Crystal record: Li2Ni2CS (P4mm)

This crystal was built from Li2Fe2CS (P4mm; itself made from LiFeP by substitution) by replacing Fe by Ni.

How was it computed?
PBEsol: plane-wave DFT (VASP), gave the structure
MACE-MPA-0: machine-learned potential, relaxed for itself

Computing times, on virtual CPUs of a shared server
Method | k-points | One run
PBEsol (VASP) | 10×10×6 | 56 s on 1 CPU
MACE-MPA-0 | n/a | under 1 s on 1 CPU
One run is the wall time to compute the 6-atom cell from scratch, at fixed geometry with those k-points, plus any analysis of its bands, orbitals and charges, which differs between methods.

A machine-learned potential finds that this structure, once disturbed, distorts and gains at least 71 meV per atom. The properties listed below are for a state with no moment on Ni. The formation energy's elemental references include diamond-cubic C and the S8 molecule. The density of states is a broadened average over interpolated bands, and can be 20% or more from the value at the Fermi level itself.

What does the calculation predict?
Property | PBEsol | MACE-MPA-0
Formation energy (eV/atom) | −0.245 | −0.262
Volume per atom (Å³) | 12.12 | 13.00
Bulk modulus (GPa) | n/a | 74
Density of states at E_F (states/eV per atom) | 0.42 | n/a

It has no band gap in PBEsol, and the states at the Fermi level are mainly Ni d.

What is known of its stability?
At 0 K, MACE-MPA-0 finds it unstable, with imaginary vibration in a supercell of 48 atoms (down to 70i cm⁻¹).

Where are the atoms?
The crystal is tetragonal (P4mm). Its primitive cell in fractional coordinates:
a, b, c = 3.474, 3.474, 6.023 Å; α, β, γ = 90°, 90°, 90°
Li 0 0 0.6492
Li 0.5 0.5 0.3143
C 0.5 0.5 0.8499
S 0 0 0.2592
Ni 0 0.5 0.9637
Ni 0.5 0 0.9637